Y3GaAlN5 (I4mm)

This crystal was derived from Sc3InAlN5 (I4mm; itself made from ScN by substitution) by replacing In by Ga, then replacing Sc by Y.

Method
Our DFT code relaxed the cell in r2SCAN, with our DFT code's soft PAW datasets, plane waves to 500 eV, Gaussian smearing of 0.1 eV. A copy was also relaxed with the hybrid HSE06 (our DFT code), PBEsol (our DFT code) and the machine-learned potential PET-OMat-S.

Computing times, on virtual CPUs of a shared AMD EPYC server
Method | k-points | One run
r2SCAN (our DFT code) | 9×9×9 | 89 s on 1 CPU
PBEsol (our DFT code) | 9×9×9 | 73 s on 1 CPU
r2SCAN+rVV10 (VASP) | 9×9×9 | not given
MS-B86bl (VASP) | 9×9×9 | not given
HSE06 (our DFT code) | 9×9×9 | 60 s on 12 CPUs
PET-OMat-S | n/a | under 1 s on 1 CPU
One run is the wall time to compute the 10-atom cell from scratch, at fixed geometry with those k-points, plus any analysis of its bands, orbitals and charges, which differs between methods.

A machine-learned potential finds that this structure, once disturbed, distorts and gains at least 143 meV per atom.

Structure
The crystal is tetragonal (I4mm). Its primitive cell in extended XYZ format, in Å:
10
Lattice="0 -3.2724 0 -3.2724 0 0 1.6362 -1.6362 -12.1909" pbc="T T T"
N 0 -3.272 -2.467
N -1.636 -1.636 -4.546
N 0 -3.272 -7.272
N -1.636 -1.636 -9.488
N 0 -3.272 -12.102
Al -1.636 -1.636 -2.667
Y 0 -3.272 -0.238
Y 0 -3.272 -4.91
Y 0 -3.272 -9.738
Ga -1.636 -1.636 -7.527

Ga has 5 N at 1.96 to 2.33 Å.

Properties
Property | r2SCAN | HSE06 | PBEsol | PET-OMat-S
Band gap (eV) | 0.49 | 1.05 | 0.19 | n/a
Formation energy (eV/atom) | −1.216 | −1.093 | −1.143 | −1.085
Volume per atom (Å³) | 13.05 | 12.90 | 12.79 | 13.21
Harmonic-mean electron mass (m_e) | n/a | 0.184 | n/a | n/a
Harmonic-mean hole mass (m_e) | 0.43 | 0.44 | n/a | n/a
Highest TO phonon at Γ (cm⁻¹) | 696 | 717 | 681 | 661

In r2SCAN the gap is direct; the valence edge is mainly N p; the conduction edge is mainly Ga s, N p and N s.

Stability
At 0 K, r2SCAN finds it unstable, with imaginary vibration at the zone centre (down to 289i cm⁻¹).